AsGa2AlN4 (Pm)

This crystal was built from InGa2AlN4 (Pm; itself made from GaN by substitution) by replacing In by As.

PBEsol: plane-wave DFT (VASP), gave the structure
PET-MAD-S 1.6: machine-learned potential, relaxed for itself

Computing times, on virtual CPUs of a shared server
Method | k-points | One run
PBEsol (VASP) | 8×13×7 | 2.8 min on 2 CPUs
PET-MAD-S 1.6 | n/a | under 1 s on 1 CPU
One run is the wall time to compute the 8-atom cell from scratch, at fixed geometry with those k-points, plus any analysis of its bands, orbitals and charges, which differs between methods.

{"space_group": "Pm (No. 6)", "abc_angstrom": [5.334, 3.129, 5.69], "angles": [90, 96.3, 90], "sites": [["N", "1b", 0.9103, 0.5, 0.8036], ["N", "1a", 0.4048, 0, 0.6704], ["N", "1a", 0.8488, 0, 0.305], ["N", "1b", 0.3112, 0.5, 0.2412], ["Al", "1b", 0.9757, 0.5, 0.1626], ["Ga", "1a", 0.0192, 0, 0.633], ["Ga", "1a", 0.4849, 0, 0.3305], ["As", "1b", 0.5451, 0.5, 0.8537]]}

Al has 4 N at 1.80 to 2.03 Å; Ga has 4 N at 1.86 to 2.04 Å; As has 3 N at 1.98 to 2.00 Å.

At 0 K, PET-MAD-S 1.6 finds no imaginary vibration in a supercell of 32 atoms.

Property | Method and value
Band gap (eV) | PBEsol gives 0.36
Formation energy (eV/atom) | PBEsol gives −0.395, PET-MAD-S 1.6 gives −0.432
Volume per atom (Å³) | PBEsol gives 11.80, PET-MAD-S 1.6 gives 11.82
Bulk modulus (GPa) | PET-MAD-S 1.6 gives 150
Harmonic-mean electron mass (m_e) | PBEsol gives 0.433

In PBEsol the gap is indirect; the valence edge is mainly N p.